Relaxed structures: YLu2ScO6

Biaxial strain was applied to YLu2ScO6 in the (11-20) plane. Positive strain is tensile. Indices refer to the conventional cell of the ordered crystal (R3). The atoms and the rest of the lattice relaxed, so that the only stress is the imposed one.

YLu2ScO6 (R3), relaxed in r2SCAN (VASP):
{"group": "R3", "cell": {"a": 5.652, "c": 15.465}, "sites": [["Lu", "3a", 0, 0, 0.0044], ["Lu", "3a", 0, 0, 0.4989], ["O", "9b", 0.0011, 0.6979, 0.4052], ["O", "9b", 0.029, 0.3038, 0.5968], ["Sc", "3a", 0, 0, 0.6963], ["Y", "3a", 0, 0, 0.2942]]}

YLu2ScO6 (R3), -1% biaxial strain in the (11-20) plane, relaxed in r2SCAN (VASP):
10
Lattice="-4.4337 3.0015 2.8458 -0.6324 6.0069 0.0021 -4.4324 2.9996 -2.8418" pbc="T T T"
O -5.553 7.25 -1.636
O -5.005 3.956 -0.861
O -2.702 5.783 -0.869
Lu -0.044 0.056 0
Y -2.781 3.517 -0.005
Lu -4.739 5.988 0.004
Sc -6.621 8.37 0.007
O -6.825 6.249 0.707
O -4.621 7.993 0.959
O -3.852 4.876 1.722

YLu2ScO6 (R3), -1% biaxial strain in the (11-20) plane, relaxed in PBEsol (VASP):
10
Lattice="-4.4133 2.9904 2.8304 -0.6335 5.9786 0.0025 -4.4117 2.9883 -2.8257" pbc="T T T"
O -5.529 7.22 -1.625
O -4.978 3.939 -0.853
O -2.694 5.752 -0.864
Lu -0.045 0.057 0
Y -2.774 3.509 -0.005
Lu -4.721 5.965 0.004
Sc -6.592 8.333 0.008
O -6.795 6.223 0.703
O -4.604 7.957 0.956
O -3.832 4.853 1.708

YLu2ScO6 (R3), -0.5% biaxial strain in the (11-20) plane, relaxed in r2SCAN (VASP):
10
Lattice="-4.4558 3.0161 2.8358 -0.6356 6.0372 0.001 -4.4551 3.0153 -2.8338" pbc="T T T"
O -5.584 7.289 -1.635
O -5.029 3.975 -0.856
O -2.715 5.808 -0.864
Lu -0.043 0.055 0
Y -2.802 3.543 -0.003
Lu -4.763 6.02 0.002
Sc -6.651 8.407 0.003
O -6.859 6.283 0.701
O -4.646 8.033 0.95
O -3.868 4.897 1.716

YLu2ScO6 (R3), -0.5% biaxial strain in the (11-20) plane, relaxed in PBEsol (VASP):
10
Lattice="-4.4351 3.005 2.8201 -0.6367 6.0088 0.0012 -4.4344 3.0039 -2.8178" pbc="T T T"
O -5.559 7.259 -1.625
O -2.706 5.777 -0.859
O -5.002 3.958 -0.848
Lu -0.044 0.057 0
Y -2.795 3.534 -0.002
Lu -4.744 5.996 0.002
Sc -6.621 8.37 0.004
O -6.829 6.257 0.695
O -4.629 7.997 0.946
O -3.848 4.874 1.703

YLu2ScO6 (R3), +0.5% biaxial strain in the (11-20) plane, relaxed in r2SCAN (VASP):
10
Lattice="-4.4999 3.0456 2.8163 -0.642 6.0979 -0.001 -4.5005 3.0464 -2.8181" pbc="T T T"
O -5.646 7.366 -1.634
O -2.741 5.858 -0.856
O -5.075 4.014 -0.846
Lu -0.042 0.053 0
Y -2.843 3.593 0.003
Lu -4.811 6.082 -0.002
Sc -6.71 8.483 -0.003
O -6.926 6.351 0.688
O -4.697 8.114 0.931
O -3.9 4.94 1.706

YLu2ScO6 (R3), +0.5% biaxial strain in the (11-20) plane, relaxed in PBEsol (VASP):
10
Lattice="-4.479 3.0342 2.7999 -0.6431 6.0692 -0.0011 -4.4797 3.0351 -2.802" pbc="T T T"
O -5.621 7.336 -1.625
O -2.732 5.826 -0.85
O -5.048 3.997 -0.837
Lu -0.044 0.055 0
Y -2.835 3.584 0.002
Lu -4.792 6.059 -0.002
Sc -6.68 8.445 -0.004
O -6.896 6.325 0.682
O -4.679 8.078 0.927
O -3.88 4.918 1.692

YLu2ScO6 (R3), +1% biaxial strain in the (11-20) plane, relaxed in r2SCAN (VASP):
10
Lattice="-4.5221 3.0604 2.8068 -0.6452 6.1283 -0.0019 -4.5232 3.062 -2.8103" pbc="T T T"
O -5.677 7.405 -1.634
O -2.754 5.883 -0.852
O -5.099 4.033 -0.841
Lu -0.042 0.053 0
Y -2.863 3.618 0.005
Lu -4.835 6.114 -0.003
Sc -6.739 8.52 -0.006
O -6.96 6.385 0.683
O -4.722 8.155 0.923
O -3.916 4.962 1.701

YLu2ScO6 (R3), +1% biaxial strain in the (11-20) plane, relaxed in PBEsol (VASP):
10
Lattice="-4.501 3.0488 2.7902 -0.6463 6.0994 -0.0021 -4.5022 3.0506 -2.7941" pbc="T T T"
O -5.652 7.375 -1.625
O -5.071 4.016 -0.832
O -2.745 5.851 -0.846
Lu -0.044 0.055 0
Y -2.855 3.608 0.005
Lu -4.815 6.091 -0.004
Sc -6.709 8.482 -0.007
O -6.929 6.359 0.676
O -4.704 8.118 0.918
O -3.897 4.94 1.687

YLu2ScO6 (R3), +1% biaxial strain in the (11-20) plane, other dimensions held, relaxed in r2SCAN (VASP):
10
Lattice="-4.5226 3.0612 2.8261 -0.6452 6.1283 0 -4.5226 3.0612 -2.8261" pbc="T T T"
O -5.679 7.404 -1.636
O -2.754 5.881 -0.857
O -5.096 4.031 -0.846
Lu -0.041 0.051 0
Y -2.864 3.62 0.004
Lu -4.836 6.114 0
Sc -6.739 8.52 -0.001
O -6.96 6.388 0.694
O -4.723 8.158 0.932
O -3.916 4.961 1.71

YLu2ScO6 (R3), +1% biaxial strain in the (11-20) plane, other dimensions held, relaxed in PBEsol (VASP):
10
Lattice="-4.5016 3.0497 2.81 -0.6463 6.0994 0 -4.5016 3.0497 -2.81" pbc="T T T"
O -5.654 7.374 -1.627
O -2.744 5.85 -0.851
O -5.069 4.014 -0.837
Lu -0.042 0.053 0
Y -2.857 3.61 0.004
Lu -4.816 6.091 0
Sc -6.709 8.482 -0.002
O -6.93 6.362 0.688
O -4.705 8.121 0.928
O -3.896 4.939 1.697
